Relaxed structures: CsOs2O6

In CsOs2O6, every Os atom was replaced by Fe, Ru or Re. Each began in the structure of CsOs2O6, and the atoms and the lattice relaxed within its symmetry.

CsRe2O6 (Fd-3m), spin-polarized, relaxed in PBEsol (VASP):
{"group": "Fd-3m", "origin": 2, "cell": {"a": 10.269}, "sites": [["Cs", "8a", 0.125, 0.125, 0.125], ["O", "48f", 0.0618, 0.375, 0.875], ["Re", "16d", 0, 0, 0.5]]}
